Orthorhombic ScNbRu2Si2 from first principles

ScNbRu2Si2 was modelled from ScTaRu2Si2 (Pmn21; itself made from ZrIrSi by substitution) by replacing Ta by Nb.

How was it computed?
Structure relaxed by r2SCAN in the program VASP. Also run on that structure: RPBE (GPAW). Relaxed separately: PBE (VASP) and the machine-learned potential PET-OMat-S.

Computing times, on virtual CPUs of a shared server
Method | k-points | One run
r2SCAN (VASP) | 8×5×4 | not given
PBE (VASP) | 8×5×4 | not given
RPBE (GPAW) | 8×5×4 | 3 min on 4 CPUs
r2SCAN+rVV10 (VASP) | 8×5×4 | not given
PET-OMat-S | n/a | under 1 s on 1 CPU
One run is the wall time to compute the 12-atom cell from scratch, at fixed geometry with those k-points, plus any analysis of its bands, orbitals and charges, which differs between methods.

The density of states is a broadened average over interpolated bands, and can be 20% or more from the value at the Fermi level itself.

Where are the atoms?
{"space_group": "Pmn21 (No. 31)", "abc_angstrom": [4.013, 6.335, 7.218], "angles": [90, 90, 90], "sites": [["Si", "2a", 0, 0.5395, 0.6177], ["Si", "2a", 0, 0.0267, 0.8807], ["Sc", "2a", 0, 0.7549, 0.1896], ["Ru", "2a", 0, 0.405, 0.9396], ["Ru", "2a", 0, 0.9136, 0.5569], ["Nb", "2a", 0, 0.2588, 0.3156]]}

What does the calculation predict?
Formation energy (eV/atom): r2SCAN gives −0.827, PBE gives −0.768, PET-OMat-S gives −0.764
Volume per atom (Å³): r2SCAN gives 15.29, PBE gives 15.43, PET-OMat-S gives 15.52
Bulk modulus (GPa): PET-OMat-S gives 186
Density of states within 0.4 eV of E_F (states/eV per atom): r2SCAN gives 0.49, PBE gives 0.60, RPBE gives 0.58

It has no band gap in r2SCAN, and the states at the Fermi level are mainly Ru d and Nb d.

What is known of its stability?
At 0 K, PET-OMat-S finds no imaginary vibration in a supercell of 48 atoms.